Relaxed structures: Mg2ZrTiN4

In Mg2ZrTiN4, one N atom in 16 (next to 3 Mg, 1 Ti and 2 Zr) was replaced by C, Si or P. All runs used one cell of 32 atoms, in which the atoms and the lattice relaxed.

Mg2ZrTiN4 (P2/m), relaxed in BEEF-vdW (VASP):
{"group": "P2/m", "cell": {"a": 5.406, "b": 3.138, "c": 5.421, "beta": 109.49}, "sites": [["Mg", "1a", 0, 0, 0], ["Mg", "1f", 0, 0.5, 0.5], ["N", "2m", 0.2631, 0, 0.7448], ["N", "2n", 0.2673, 0.5, 0.2649], ["Ti", "1g", 0.5, 0, 0.5], ["Zr", "1e", 0.5, 0.5, 0]]}

Mg2ZrTiN4 (P2/m), relaxed in r2SCAN+rVV10 (our DFT code):
{"group": "P2/m", "cell": {"a": 5.358, "b": 3.115, "c": 5.383, "beta": 109.54}, "sites": [["Mg", "1a", 0, 0, 0], ["Mg", "1f", 0, 0.5, 0.5], ["N", "2m", 0.2632, 0, 0.7441], ["N", "2n", 0.2674, 0.5, 0.2652], ["Ti", "1g", 0.5, 0, 0.5], ["Zr", "1e", 0.5, 0.5, 0]]}

C substituting for N (next to 3 Mg, 1 Ti and 2 Zr) in Mg2ZrTiN4 (P2/m), 1 in 16, relaxed in r2SCAN (our DFT code):
32
Lattice="0 -6.2593 0 3.5781 -3.1297 5.0974 -7.1924 0 5.1063" pbc="T T T"
Mg -0.911 -4.661 2.533
Ti 1.757 -3.13 2.519
Mg -0.911 -1.598 2.533
Ti 1.783 -6.259 2.606
Ti -3.58 -3.13 2.634
N 2.622 -7.814 3.744
N -2.78 -4.655 3.746
N 2.622 -4.704 3.744
N -2.78 -1.605 3.746
N -5.313 -6.259 3.811
C 0.08 -6.259 3.777
N -5.293 -3.13 3.787
N 0.082 -3.13 3.786
Zr 0.89 -7.827 5.115
Mg -7.185 -6.259 5.104
Mg -1.81 -6.259 5.103
Zr -4.491 -4.701 5.126
Zr 0.89 -4.692 5.115
Mg -1.806 -3.13 5.1
Zr -4.491 -1.559 5.126
N -3.64 -6.259 6.369
N 1.709 -6.259 6.393
N -6.226 -4.663 6.442
N -3.692 -3.13 6.412
N 1.713 -3.13 6.409
N -6.226 -1.596 6.442
N -0.847 -7.87 6.466
N -0.847 -4.649 6.466
Ti -0.106 -3.13 7.61
Mg -2.715 -7.82 7.653
Mg -2.715 -4.698 7.653
Mg -3.611 -6.259 10.189

C substituting for N (next to 3 Mg, 1 Ti and 2 Zr) in Mg2ZrTiN4 (P2/m), 1 in 16, relaxed in PBEsol (our DFT code):
32
Lattice="0 -6.2311 0 3.5663 -3.1155 5.076 -7.163 0 5.0808" pbc="T T T"
Mg -0.907 -4.641 2.523
Ti 1.757 -3.116 2.516
Mg -0.907 -1.59 2.523
Ti 1.774 -6.231 2.58
Ti -3.58 -3.116 2.592
N 2.611 -7.786 3.727
N 2.611 -4.676 3.727
N -2.772 -4.647 3.724
N -2.772 -1.584 3.724
N -5.288 -6.231 3.793
C 0.082 -6.231 3.76
N -5.274 -3.116 3.773
N 0.082 -3.116 3.769
Zr 0.888 -7.791 5.087
Mg -7.158 -6.231 5.08
Mg -1.799 -6.231 5.082
Zr -4.473 -4.678 5.096
Zr 0.888 -4.671 5.087
Mg -1.796 -3.116 5.077
Zr -4.473 -1.553 5.096
N -3.635 -6.231 6.348
N -0.836 -7.82 6.442
N 1.698 -6.231 6.369
N -6.196 -4.646 6.417
N -0.836 -4.643 6.442
N -3.672 -3.116 6.378
N 1.7 -3.116 6.384
N -6.196 -1.585 6.417
Mg -2.701 -7.788 7.619
Mg -2.701 -4.674 7.619
Ti -0.071 -3.116 7.593
Mg -3.595 -6.231 10.142

C substituting for N (next to 3 Mg, 1 Ti and 2 Zr) in Mg2ZrTiN4 (P2/m), 1 in 16, relaxed in BEEF-vdW (VASP):
32
Lattice="0 -6.2976 0 3.607 -3.1488 5.1322 -7.2359 0 5.131" pbc="T T T"
Mg -0.914 -4.694 2.548
Ti 1.754 -3.149 2.521
Mg -0.914 -1.604 2.548
Ti 1.801 -6.298 2.643
Ti -3.588 -3.149 2.671
N 2.645 -7.855 3.773
N -5.352 -6.298 3.834
C 0.084 -6.298 3.802
N -2.791 -4.675 3.771
N 2.645 -4.741 3.773
N -5.324 -3.149 3.805
N 0.082 -3.149 3.812
N -2.791 -1.623 3.771
Zr 0.902 -7.873 5.148
Mg -1.812 -6.298 5.131
Zr 0.902 -4.722 5.148
Mg -1.81 -3.149 5.128
Mg -7.231 0 5.128
Zr -4.515 -4.732 5.156
Zr -4.515 -1.566 5.156
N -3.649 -6.298 6.398
N 1.731 -6.298 6.43
N -3.711 -3.149 6.447
N 1.734 -3.149 6.446
N -0.85 -7.927 6.501
N -6.264 -4.685 6.472
N -0.85 -4.669 6.501
N -6.264 -1.612 6.472
Ti -0.117 -3.149 7.638
Mg -2.728 -7.868 7.698
Mg -2.728 -4.728 7.698
Mg -3.625 -6.298 10.244

C substituting for N (next to 3 Mg, 1 Ti and 2 Zr) in Mg2ZrTiN4 (P2/m), 1 in 16, relaxed in r2SCAN+rVV10 (our DFT code):
32
Lattice="0 -6.2472 0 3.5696 -3.1236 5.0867 -7.1779 0 5.0974" pbc="T T T"
Mg -0.911 -4.651 2.529
Ti 1.754 -3.124 2.512
Mg -0.911 -1.596 2.529
Ti 1.783 -6.247 2.596
Ti -3.579 -3.124 2.618
N 2.619 -7.8 3.738
N -2.774 -4.651 3.739
N 2.619 -4.694 3.738
N -2.774 -1.596 3.739
N -5.305 -6.247 3.804
C 0.077 -6.247 3.769
N -5.286 -3.124 3.781
N 0.076 -3.124 3.779
Zr 0.887 -7.812 5.102
Mg -7.171 -6.247 5.095
Mg -1.807 -6.247 5.096
Zr -4.482 -4.691 5.113
Zr 0.887 -4.683 5.102
Mg -1.802 -3.124 5.09
Zr -4.482 -1.556 5.113
N -3.635 -6.247 6.362
N 1.703 -6.247 6.383
N -6.215 -4.654 6.432
N -3.682 -3.124 6.4
N 1.709 -3.124 6.399
N -6.215 -1.593 6.432
N -0.847 -7.849 6.454
N -0.847 -4.645 6.454
Mg -2.71 -7.807 7.639
Mg -2.71 -4.688 7.639
Ti -0.095 -3.124 7.602
Mg -3.605 -6.247 10.169

C substituting for N (next to 3 Mg, 1 Ti and 2 Zr) in Mg2ZrTiN4 (P2/m), 1 in 16, relaxed in HSE06 (our DFT code):
32
Lattice="0 -6.2366 0 3.5722 -3.1183 5.0798 -7.1782 0 5.087" pbc="T T T"
Mg -0.912 -4.638 2.525
Ti 1.748 -3.118 2.492
Mg -0.912 -1.598 2.525
Ti 1.811 -6.237 2.605
Ti -3.577 -3.118 2.625
N 2.612 -7.778 3.73
N 2.612 -4.695 3.73
N -2.784 -4.636 3.728
N -2.784 -1.6 3.728
N -5.295 -6.237 3.797
C 0.083 -6.237 3.761
N -5.272 -3.118 3.772
N 0.087 -3.118 3.776
Zr 0.89 -7.8 5.096
Mg -7.17 -6.237 5.09
Mg -1.806 -6.237 5.082
Zr -4.481 -4.683 5.103
Zr 0.89 -4.673 5.096
Mg -1.8 -3.118 5.081
Zr -4.481 -1.554 5.103
N -3.645 -6.237 6.349
N -0.837 -7.844 6.446
N 1.695 -6.237 6.368
N -6.205 -4.639 6.424
N -0.837 -4.629 6.446
N -3.698 -3.118 6.392
N 1.707 -3.118 6.385
N -6.205 -1.598 6.424
Mg -2.708 -7.794 7.626
Mg -2.708 -4.679 7.626
Ti -0.11 -3.118 7.584
Mg -3.603 -6.237 10.153

Si substituting for N (next to 3 Mg, 1 Ti and 2 Zr) in Mg2ZrTiN4 (P2/m), 1 in 16, relaxed in r2SCAN (our DFT code):
32
Lattice="0 -6.3926 0 3.6863 -3.1963 5.1983 -7.2642 0 5.1052" pbc="T T T"
Mg 0.06 -6.393 0.088
Ti 1.714 -3.196 2.427
Mg -1.019 -4.552 2.476
Mg -1.019 -1.841 2.476
Ti -3.648 -3.196 2.716
Si -0.055 -6.393 3.624
N -2.845 -4.683 3.761
N -5.329 -3.196 3.795
N 0.117 -3.196 3.821
N -2.845 -1.71 3.761
N -5.359 -6.393 3.856
Zr -4.504 -4.793 5.144
Mg -7.216 -3.196 5.072
Zr -4.504 -1.599 5.144
Zr 0.993 -8.039 5.216
Zr 0.993 -4.746 5.216
Mg -1.782 -3.196 5.151
Mg -1.821 -6.393 5.381
N -3.621 -6.393 6.415
N 1.761 -6.393 6.425
N -6.258 -4.672 6.431
N -6.258 -1.721 6.431
N -3.713 -3.196 6.462
N 1.793 -3.196 6.496
N -0.81 -8.091 6.564
N -0.81 -4.694 6.564
Ti -0.084 -3.196 7.672
Mg -2.662 -8.062 7.761
Mg -2.662 -4.723 7.761
Ti -5.053 -6.393 7.851
N -4.507 -7.919 8.954
N -4.507 -4.866 8.954

Si substituting for N (next to 3 Mg, 1 Ti and 2 Zr) in Mg2ZrTiN4 (P2/m), 1 in 16, relaxed in PBEsol (our DFT code):
32
Lattice="0 -6.3462 0 3.6678 -3.1731 5.1623 -7.2458 0 5.0826" pbc="T T T"
Mg 0.056 -6.346 0.09
Ti 1.723 -3.173 2.434
Mg -1.027 -4.514 2.459
Mg -1.027 -1.832 2.459
Ti -3.659 -3.173 2.678
Si -0.049 -6.346 3.575
N -2.841 -4.669 3.737
N -2.841 -1.677 3.737
N -5.34 -6.346 3.84
N -5.32 -3.173 3.781
N 0.11 -3.173 3.799
Zr -4.499 -4.758 5.12
Mg -7.201 -3.173 5.054
Mg -1.784 -3.173 5.127
Zr -4.499 -1.588 5.12
Zr 0.975 -7.984 5.186
Zr 0.975 -4.709 5.186
Mg -1.834 -6.346 5.312
N -3.616 -6.346 6.385
N 1.742 -6.346 6.375
N -6.239 -4.653 6.418
N -3.7 -3.173 6.427
N -6.239 -1.693 6.418
N -0.805 -8.014 6.528
N -0.805 -4.679 6.528
N 1.777 -3.173 6.471
Mg -2.656 -8 7.715
Mg -2.656 -4.693 7.715
Ti -0.065 -3.173 7.652
Ti -5.043 -6.346 7.792
N -4.511 -7.875 8.902
N -4.511 -4.818 8.902

Si substituting for N (next to 3 Mg, 1 Ti and 2 Zr) in Mg2ZrTiN4 (P2/m), 1 in 16, relaxed in BEEF-vdW (VASP):
32
Lattice="0 -6.4311 0 3.7295 -3.2156 5.2439 -7.3115 0 5.1232" pbc="T T T"
Mg 0.063 -6.431 0.095
Ti 1.715 -3.216 2.426
Mg -1.037 -4.588 2.496
Mg -1.037 -1.844 2.496
Ti -3.671 -3.216 2.744
Si -0.023 -6.431 3.638
N -2.856 -4.707 3.789
N -5.362 -3.216 3.809
N -2.856 -1.724 3.789
N -5.4 -6.431 3.877
N 0.116 -3.216 3.85
Mg -7.263 -3.216 5.095
Zr -4.525 -4.825 5.169
Mg -1.778 -3.216 5.176
Zr -4.525 -1.606 5.169
Zr 1.02 -8.086 5.258
Zr 1.02 -4.777 5.258
Mg -1.815 -6.431 5.396
N -3.626 -6.431 6.447
N 1.793 -6.431 6.471
N -6.301 -4.699 6.456
N -3.734 -3.216 6.5
N 1.808 -3.216 6.534
N -6.301 -1.732 6.456
N -0.805 -8.143 6.604
N -0.805 -4.719 6.604
Ti -0.082 -3.216 7.703
Mg -2.663 -8.113 7.81
Mg -2.663 -4.75 7.81
Ti -5.048 -6.431 7.913
N -4.512 -7.961 9.019
N -4.512 -4.901 9.019

Si substituting for N (next to 3 Mg, 1 Ti and 2 Zr) in Mg2ZrTiN4 (P2/m), 1 in 16, relaxed in r2SCAN+rVV10 (our DFT code):
32
Lattice="0 -6.3711 0 3.6729 -3.1855 5.1821 -7.2532 0 5.1002" pbc="T T T"
Mg 0.057 -6.371 0.082
Ti 1.717 -3.186 2.431
Mg -1.017 -4.536 2.47
Mg -1.017 -1.835 2.47
Ti -3.651 -3.186 2.701
Si -0.06 -6.371 3.613
N -2.841 -4.676 3.753
N -5.326 -3.186 3.79
N 0.109 -3.186 3.811
N -2.841 -1.695 3.753
N -5.352 -6.371 3.85
Zr -4.501 -4.777 5.137
Mg -7.207 -3.186 5.068
Mg -1.784 -3.186 5.142
Zr -4.501 -1.594 5.137
Zr 0.983 -8.012 5.204
Zr 0.983 -4.73 5.204
Mg -1.829 -6.371 5.358
N -3.619 -6.371 6.407
N 1.754 -6.371 6.408
N -6.25 -4.662 6.427
N -6.25 -1.709 6.427
N -3.704 -3.186 6.451
N 1.786 -3.186 6.486
N -0.813 -8.055 6.55
N -0.813 -4.687 6.55
Mg -2.662 -8.033 7.743
Mg -2.662 -4.71 7.743
Ti -0.078 -3.186 7.666
Ti -5.057 -6.371 7.83
N -4.507 -7.9 8.935
N -4.507 -4.842 8.935

Si substituting for N (next to 3 Mg, 1 Ti and 2 Zr) in Mg2ZrTiN4 (P2/m), 1 in 16, relaxed in HSE06 (our DFT code):
32
Lattice="0 -6.3707 0 3.6795 -3.1853 5.18 -7.2516 0 5.0879" pbc="T T T"
Mg 0.059 -6.371 0.1
Ti 1.713 -3.185 2.416
Mg -1.023 -4.529 2.47
Mg -1.023 -1.842 2.47
Ti -3.641 -3.185 2.709
Si -0.058 -6.371 3.597
N -2.85 -4.664 3.746
N -2.85 -1.707 3.746
N -5.339 -6.371 3.842
N -5.311 -3.185 3.781
N 0.124 -3.185 3.805
Zr -4.497 -4.776 5.125
Mg -7.201 -3.185 5.056
Mg -1.779 -3.185 5.133
Zr -4.497 -1.595 5.125
Zr 0.988 -8.012 5.197
Zr 0.988 -4.73 5.197
Mg -1.819 -6.371 5.357
N -3.618 -6.371 6.391
N 1.743 -6.371 6.405
N -6.235 -4.654 6.414
N -3.714 -3.185 6.441
N -6.235 -1.717 6.414
N -0.798 -8.069 6.545
N -0.798 -4.672 6.545
N 1.785 -3.185 6.468
Ti -0.087 -3.185 7.646
Mg -2.656 -8.035 7.735
Mg -2.656 -4.706 7.735
Ti -5.04 -6.371 7.826
N -4.506 -7.888 8.922
N -4.506 -4.854 8.922

P substituting for N (next to 3 Mg, 1 Ti and 2 Zr) in Mg2ZrTiN4 (P2/m), 1 in 16, relaxed in r2SCAN (our DFT code):
32
Lattice="0 -6.3923 0 3.6796 -3.1962 5.1986 -7.2284 0 5.0894" pbc="T T T"
Ti 1.694 -3.196 2.44
Mg -0.975 -4.605 2.488
Mg -0.975 -1.787 2.488
Ti -3.598 -3.196 2.703
P -0.064 -6.392 3.696
N -5.341 -6.392 3.842
N -2.818 -4.684 3.754
N -5.301 -3.196 3.785
N 0.164 -3.196 3.83
N -2.818 -1.709 3.754
Zr -4.483 -4.788 5.123
Mg -1.764 -3.196 5.144
Zr -4.483 -1.604 5.123
Zr 1.01 -8.038 5.217
Mg -7.16 -6.392 5.165
Zr 1.01 -4.746 5.217
Mg -1.812 -6.392 5.365
N -3.621 -6.392 6.417
N 1.781 -6.392 6.435
N -6.232 -4.682 6.416
N -3.688 -3.196 6.442
N -6.232 -1.711 6.416
N -0.797 -8.081 6.548
N -0.797 -4.703 6.548
N 1.745 -3.196 6.474
Ti -0.055 -3.196 7.644
Mg -2.645 -8.055 7.743
Mg -2.645 -4.73 7.743
Ti -5.076 -6.392 7.818
N -4.491 -7.906 8.923
N -4.491 -4.879 8.923
Mg -3.505 -6.392 10.255

P substituting for N (next to 3 Mg, 1 Ti and 2 Zr) in Mg2ZrTiN4 (P2/m), 1 in 16, relaxed in PBEsol (our DFT code):
32
Lattice="0 -6.3506 0 3.6588 -3.1753 5.1648 -7.2107 0 5.0727" pbc="T T T"
Ti 1.703 -3.175 2.445
Mg -0.977 -4.569 2.473
Mg -0.977 -1.781 2.473
Ti -3.608 -3.175 2.672
P -0.066 -6.351 3.663
N -2.817 -4.669 3.734
N -2.817 -1.682 3.734
N -5.323 -6.351 3.831
N -5.293 -3.175 3.773
N 0.156 -3.175 3.811
Mg -7.146 -6.351 5.147
Zr -4.477 -4.758 5.103
Mg -1.765 -3.175 5.122
Zr -4.477 -1.593 5.103
Zr 0.994 -7.986 5.188
Zr 0.994 -4.716 5.188
Mg -1.825 -6.351 5.312
N -3.622 -6.351 6.39
N 1.763 -6.351 6.39
N -6.212 -4.662 6.404
N -3.678 -3.175 6.413
N -6.212 -1.688 6.404
N -0.794 -8.012 6.518
N -0.794 -4.689 6.518
N 1.724 -3.175 6.452
Ti -0.04 -3.175 7.622
Mg -2.644 -7.998 7.703
Mg -2.644 -4.703 7.703
Ti -5.08 -6.351 7.767
N -4.499 -7.868 8.879
N -4.499 -4.833 8.879
Mg -3.51 -6.351 10.205

P substituting for N (next to 3 Mg, 1 Ti and 2 Zr) in Mg2ZrTiN4 (P2/m), 1 in 16, relaxed in BEEF-vdW (VASP):
32
Lattice="0 -6.437 0 3.7124 -3.2185 5.2352 -7.2733 0 5.1115" pbc="T T T"
Ti 1.692 -3.219 2.438
Mg -0.986 -4.642 2.504
Mg -0.986 -1.795 2.504
Ti -3.61 -3.219 2.734
P -0.048 -6.437 3.713
N -2.827 -4.711 3.785
N -5.331 -3.219 3.8
N -2.827 -1.726 3.785
N -5.379 -6.437 3.862
N 0.166 -3.219 3.856
Zr -4.506 -4.823 5.15
Zr -4.506 -1.614 5.15
Zr 1.027 -8.094 5.248
Mg -7.203 -6.437 5.191
Zr 1.027 -4.78 5.248
Mg -1.765 -3.219 5.168
Mg -1.814 -6.437 5.386
N -3.633 -6.437 6.45
N -6.276 -4.711 6.44
N -6.276 -1.726 6.44
N 1.799 -6.437 6.475
N -3.711 -3.219 6.479
N 1.765 -3.219 6.512
N -0.799 -8.145 6.581
N -0.799 -4.729 6.581
Ti -0.066 -3.219 7.67
Mg -2.655 -8.111 7.787
Mg -2.655 -4.763 7.787
Ti -5.086 -6.437 7.876
N -4.505 -7.956 8.983
N -4.505 -4.918 8.983
Mg -3.518 -6.437 10.315

P substituting for N (next to 3 Mg, 1 Ti and 2 Zr) in Mg2ZrTiN4 (P2/m), 1 in 16, relaxed in r2SCAN+rVV10 (our DFT code):
32
Lattice="0 -6.3722 0 3.6654 -3.1861 5.1821 -7.218 0 5.0856" pbc="T T T"
Ti 1.697 -3.186 2.445
Mg -0.973 -4.59 2.482
Mg -0.973 -1.782 2.482
Ti -3.602 -3.186 2.689
P -0.07 -6.372 3.687
N -2.815 -4.677 3.747
N -2.815 -1.695 3.747
N -5.334 -6.372 3.836
N -5.299 -3.186 3.78
N 0.155 -3.186 3.821
Zr -4.481 -4.773 5.117
Mg -1.767 -3.186 5.135
Zr -4.481 -1.599 5.117
Zr 1 -8.013 5.205
Mg -7.154 -6.372 5.154
Zr 1 -4.732 5.205
Mg -1.82 -6.372 5.344
N -3.62 -6.372 6.409
N 1.773 -6.372 6.418
N -6.224 -4.673 6.412
N -3.68 -3.186 6.431
N -6.224 -1.699 6.412
N -0.801 -8.048 6.535
N -0.801 -4.696 6.535
N 1.739 -3.186 6.463
Ti -0.052 -3.186 7.639
Mg -2.647 -8.027 7.726
Mg -2.647 -4.717 7.726
Ti -5.083 -6.372 7.797
N -4.493 -7.89 8.905
N -4.493 -4.855 8.905
Mg -3.51 -6.372 10.235

P substituting for N (next to 3 Mg, 1 Ti and 2 Zr) in Mg2ZrTiN4 (P2/m), 1 in 16, relaxed in HSE06 (our DFT code):
32
Lattice="0 -6.3706 0 3.6719 -3.1853 5.1838 -7.2082 0 5.0714" pbc="T T T"
Ti 1.696 -3.185 2.43
Mg -0.973 -4.586 2.48
Mg -0.973 -1.785 2.48
Ti -3.589 -3.185 2.694
P -0.067 -6.371 3.681
N -2.816 -4.665 3.738
N -2.816 -1.705 3.738
N -5.321 -6.371 3.833
N -5.277 -3.185 3.771
N 0.175 -3.185 3.821
Zr -4.47 -4.772 5.102
Mg -1.758 -3.185 5.126
Zr -4.47 -1.598 5.102
Zr 1.008 -8.011 5.197
Mg -7.137 -6.371 5.156
Zr 1.008 -4.73 5.197
Mg -1.803 -6.371 5.355
N -3.615 -6.371 6.394
N 1.77 -6.371 6.414
N -6.206 -4.665 6.4
N -3.687 -3.185 6.423
N -6.206 -1.705 6.4
N -0.786 -8.058 6.533
N -0.786 -4.683 6.533
N 1.731 -3.185 6.454
Ti -0.047 -3.185 7.615
Mg -2.636 -8.03 7.72
Mg -2.636 -4.711 7.72
Ti -5.06 -6.371 7.789
N -4.485 -7.876 8.89
N -4.485 -4.866 8.89
Mg -3.493 -6.371 10.221
